Crystal record: Sn2ZnO3 (Immm)

This crystal was derived from Mg2ZnO3 (Immm; itself made from MgO by substitution) by replacing Mg by Sn.

Method
The geometry is from PBE (VASP, 520 eV cutoff) under symmetry constraints. Values from the machine-learned potential MACE-MPA-0 follow a separate relaxation.

Computing times, on virtual CPUs of a shared server
Method | k-points | One run
PBE (VASP) | 13×13×13 | 3.4 min on 8 CPUs
MACE-MPA-0 | n/a | under 1 s on 1 CPU
One run is the wall time to compute the 6-atom cell from scratch, at fixed geometry with those k-points, plus any analysis of its bands, orbitals and charges, which differs between methods.

An atom moved by 1.0 Å as the cell relaxed, so its bonds may not be those that it was built with. The cell's proportions changed by 54% as it relaxed. A machine-learned potential finds that this structure, once disturbed, distorts and gains at least 145 meV per atom. The density of states is a broadened average over interpolated bands, and can be 20% or more from the value at the Fermi level itself.

Properties
Property | PBE | MACE-MPA-0
Formation energy (eV/atom) | −1.073 | −1.242
Volume per atom (Å³) | 16.09 | 16.52
Density of states at E_F (states/eV per atom) | 0.13 | n/a

It has no band gap in PBE, and the states at the Fermi level are mainly O p, Sn p and Sn s.

Stability
At 0 K, MACE-MPA-0 finds it unstable, with imaginary vibration at the zone centre (down to 97i cm⁻¹).

Structure
The crystal is orthorhombic (Immm). Its primitive cell in POSCAR format:
Sn2ZnO3
1.0
3.1378 0 0
0 4.34 0
-1.5689 -2.17 7.0872
O Sn Zn
3 2 1
Direct
0.4007 0.9007 0.8014
0 0.5 0
0.5993 0.0993 0.1986
0.3675 0.3675 0.735
0.6325 0.6325 0.265
0 0 0